Relaxed structures: Y2AgCu4Ga3

In Y2AgCu4Ga3, one Ga atom in 9 (4-fold site) was replaced by Si or Sn. All runs used one cell of 30 atoms, in which the atoms and the lattice relaxed.

Y2AgCu4Ga3 (C222), relaxed in r2SCAN:
{"group": "C222", "cell": {"a": 5.801, "b": 5.809, "c": 10.223}, "sites": [["Ag", "2c", 0, 0.5, 0.5], ["Cu", "2a", 0, 0, 0], ["Cu", "2b", 0, 0.5, 0], ["Cu", "4k", 0.25, 0.25, 0.6442], ["Ga", "2d", 0, 0, 0.5], ["Ga", "4k", 0.25, 0.25, 0.8744], ["Y", "4k", 0.25, 0.25, 0.2395]]}

Y2AgCu4Ga3 (C222), relaxed in PBEsol:
{"group": "C222", "cell": {"a": 5.736, "b": 5.738, "c": 10.237}, "sites": [["Ag", "2c", 0, 0.5, 0.5], ["Cu", "2a", 0, 0, 0], ["Cu", "2b", 0, 0.5, 0], ["Cu", "4k", 0.25, 0.25, 0.6455], ["Ga", "2d", 0, 0, 0.5], ["Ga", "4k", 0.25, 0.25, 0.8738], ["Y", "4k", 0.25, 0.25, 0.2402]]}

Si substituting for Ga (4-fold site) in Y2AgCu4Ga3 (C222), 1 in 9, relaxed in r2SCAN:
{"group": "C222", "cell": {"a": 5.842, "b": 17.564, "c": 10.021}, "sites": [["Ag", "2c", 0, 0.5, 0.5], ["Ag", "4h", 0, 0.1734, 0.5], ["Cu", "2a", 0, 0, 0], ["Cu", "2b", 0, 0.5, 0], ["Cu", "4g", 0, 0.1605, 0], ["Cu", "4g", 0, 0.3392, 0], ["Cu", "4k", 0.25, 0.25, 0.6523], ["Cu", "8l", 0.2358, 0.0822, 0.3671], ["Ga", "4h", 0, 0.3313, 0.5], ["Ga", "4k", 0.25, 0.25, 0.8856], ["Ga", "8l", 0.2491, 0.4188, 0.1323], ["Si", "2d", 0, 0, 0.5], ["Y", "4k", 0.25, 0.25, 0.2334], ["Y", "8l", 0.2497, 0.0842, 0.7537]]}

Si substituting for Ga (4-fold site) in Y2AgCu4Ga3 (C222), 1 in 9, relaxed in PBEsol:
{"group": "C222", "cell": {"a": 5.755, "b": 17.383, "c": 10.053}, "sites": [["Ag", "2c", 0, 0.5, 0.5], ["Ag", "4h", 0, 0.1751, 0.5], ["Cu", "2a", 0, 0, 0], ["Cu", "2b", 0, 0.5, 0], ["Cu", "4g", 0, 0.1584, 0], ["Cu", "4g", 0, 0.3412, 0], ["Cu", "4k", 0.25, 0.25, 0.6569], ["Cu", "8l", 0.2348, 0.0829, 0.3667], ["Ga", "4h", 0, 0.3309, 0.5], ["Ga", "4k", 0.25, 0.25, 0.8887], ["Ga", "8l", 0.2487, 0.4196, 0.1347], ["Si", "2d", 0, 0, 0.5], ["Y", "4k", 0.25, 0.25, 0.2317], ["Y", "8l", 0.2494, 0.0845, 0.7512]]}

Sn substituting for Ga (4-fold site) in Y2AgCu4Ga3 (C222), 1 in 9, relaxed in r2SCAN:
{"group": "C222", "cell": {"a": 5.857, "b": 17.542, "c": 10.199}, "sites": [["Ag", "2c", 0, 0.5, 0.5], ["Ag", "4h", 0, 0.1676, 0.5], ["Cu", "2a", 0, 0, 0], ["Cu", "2b", 0, 0.5, 0], ["Cu", "4g", 0, 0.1675, 0], ["Cu", "4g", 0, 0.3324, 0], ["Cu", "4k", 0.25, 0.25, 0.6447], ["Cu", "8l", 0.2373, 0.4124, 0.3529], ["Ga", "4h", 0, 0.3306, 0.5], ["Ga", "4k", 0.25, 0.25, 0.8748], ["Ga", "8l", 0.2494, 0.0836, 0.1229], ["Sn", "2d", 0, 0, 0.5], ["Y", "4k", 0.25, 0.25, 0.2385], ["Y", "8l", 0.2484, 0.416, 0.7652]]}

Sn substituting for Ga (4-fold site) in Y2AgCu4Ga3 (C222), 1 in 9, relaxed in PBEsol:
{"group": "C222", "cell": {"a": 5.785, "b": 17.346, "c": 10.211}, "sites": [["Ag", "2c", 0, 0.5, 0.5], ["Ag", "4h", 0, 0.1679, 0.5], ["Cu", "2a", 0, 0, 0], ["Cu", "2b", 0, 0.5, 0], ["Cu", "4g", 0, 0.1672, 0], ["Cu", "4g", 0, 0.3327, 0], ["Cu", "4k", 0.25, 0.25, 0.6463], ["Cu", "8l", 0.2374, 0.4123, 0.3521], ["Ga", "4h", 0, 0.3306, 0.5], ["Ga", "4k", 0.25, 0.25, 0.8746], ["Ga", "8l", 0.2495, 0.0834, 0.1239], ["Sn", "2d", 0, 0, 0.5], ["Y", "4k", 0.25, 0.25, 0.2388], ["Y", "8l", 0.2491, 0.4161, 0.764]]}
